Crystal record: Li2CoSn2 (I41/amd)

The starting structure is that of Li2AuSn2 (I41/amd), with Au replaced by Co.

VASP relaxed the atoms and the lattice in PBE, with PBE PAW potentials (Li_sv, Co, Sn_d), a 520 eV cutoff, Gaussian smearing of 0.1 eV and 6×6×6 k-points along the computed cell's own vectors. The spins are collinear and spin–orbit coupling is left out, so no moment has an orbital part. An atom's moment is the part within a sphere round it, so the atoms' moments needn't add up to the cell's.

Computing times, on virtual CPUs of a shared server
Method | k-points | Work | Runs | Total CPU time
PBE (VASP) | 6×6×6 | 1 cell of 10 atoms, relaxed | 6 | 5.8 h
A total includes any relaxation, mostly from another method's geometry, and further runs for band edges, spin states, other properties or references, whose cells and meshes can differ.

The PBE formation energy is against the pure elements, each relaxed by the same method, and has no fitted corrections. In a test on known compounds, such values lay typically 0.05 eV per atom from measured enthalpies, and over 0.18 in one case of ten. It doesn't show whether the crystal is stable against other compounds.

The crystal is tetragonal, I41/amd (No. 141, origin choice 1), with a = 4.378 Å, c = 19.178 Å. These and the sites are of the conventional cell, and the computed one has 10 atoms.

Element | Site | Position | Spin moment in PBE (μB)
Li | 8e | 0, 0, 0.3352 | 0.00
Co | 4b | 0, 0, 1/2 | 0.00
Sn | 8e | 0, 0, 0.1876 | 0.00

Net spin moment of the 10-atom cell: PBE gives 0.01 μB
Formation energy: PBE gives −0.217 eV/atom
Volume: PBE gives 18.38 Å³ per atom

In PBE the state given has no atom with a moment of 0.1 μB or more, and no gap or one of under 0.1 eV. Its spins started with sizes of 2.5 μB on Co. The crystal was first relaxed from a start with parallel spins, and two other patterns of signs were then tried at that geometry. Both ended with much the same moments as the first. An order that wasn't tried may lie lower. The relaxation kept the symmetry of the atoms and their starting spins. Any distortions of under 0.02 Å were then averaged out.